Relaxed structures: XeF2

Hydrostatic pressure was applied to XeF2. The atoms and the lattice relaxed at each pressure.

XeF2 (I4/mmm), relaxed in LDA (ABINIT):
{"group": "I4/mmm", "cell": {"a": 4.021, "c": 6.884}, "sites": [["F", "4e", 0, 0, 0.292], ["Xe", "2a", 0, 0, 0]]}

XeF2 (I4/mmm), at 2 GPa, relaxed in HSE06+D3 (VASP):
{"group": "I4/mmm", "cell": {"a": 4.117, "c": 6.994}, "sites": [["F", "4e", 0, 0, 0.2851], ["Xe", "2a", 0, 0, 0]]}

XeF2 (I4/mmm), at 2 GPa, relaxed in rVV10 (our DFT code):
{"group": "I4/mmm", "cell": {"a": 4.025, "c": 6.989}, "sites": [["F", "4e", 0, 0, 0.2942], ["Xe", "2a", 0, 0, 0]]}

XeF2 (I4/mmm), at 2 GPa, relaxed in r2SCAN+D3(BJ) (our DFT code):
{"group": "I4/mmm", "cell": {"a": 4.032, "c": 6.964}, "sites": [["F", "4e", 0, 0, 0.2887], ["Xe", "2a", 0, 0, 0]]}

XeF2 (I4/mmm), at 4 GPa, relaxed in HSE06+D3 (VASP):
{"group": "I4/mmm", "cell": {"a": 3.984, "c": 6.923}, "sites": [["F", "4e", 0, 0, 0.2877], ["Xe", "2a", 0, 0, 0]]}

XeF2 (I4/mmm), at 4 GPa, relaxed in rVV10 (our DFT code):
{"group": "I4/mmm", "cell": {"a": 3.928, "c": 6.942}, "sites": [["F", "4e", 0, 0, 0.2956], ["Xe", "2a", 0, 0, 0]]}

XeF2 (I4/mmm), at 4 GPa, relaxed in r2SCAN+D3(BJ) (our DFT code):
{"group": "I4/mmm", "cell": {"a": 3.925, "c": 6.908}, "sites": [["F", "4e", 0, 0, 0.2906], ["Xe", "2a", 0, 0, 0]]}

XeF2 (I4/mmm), at 8 GPa, relaxed in HSE06+D3 (VASP):
{"group": "I4/mmm", "cell": {"a": 3.82, "c": 6.838}, "sites": [["F", "4e", 0, 0, 0.2906], ["Xe", "2a", 0, 0, 0]]}

XeF2 (I4/mmm), at 8 GPa, relaxed in rVV10 (our DFT code):
{"group": "I4/mmm", "cell": {"a": 3.797, "c": 6.879}, "sites": [["F", "4e", 0, 0, 0.2974], ["Xe", "2a", 0, 0, 0]]}

XeF2 (I4/mmm), at 8 GPa, relaxed in r2SCAN+D3(BJ) (our DFT code):
{"group": "I4/mmm", "cell": {"a": 3.786, "c": 6.836}, "sites": [["F", "4e", 0, 0, 0.2928], ["Xe", "2a", 0, 0, 0]]}

XeF2 (I4/mmm), at 8 GPa, relaxed in LDA (ABINIT):
{"group": "I4/mmm", "cell": {"a": 3.691, "c": 6.74}, "sites": [["F", "4e", 0, 0, 0.2968], ["Xe", "2a", 0, 0, 0]]}
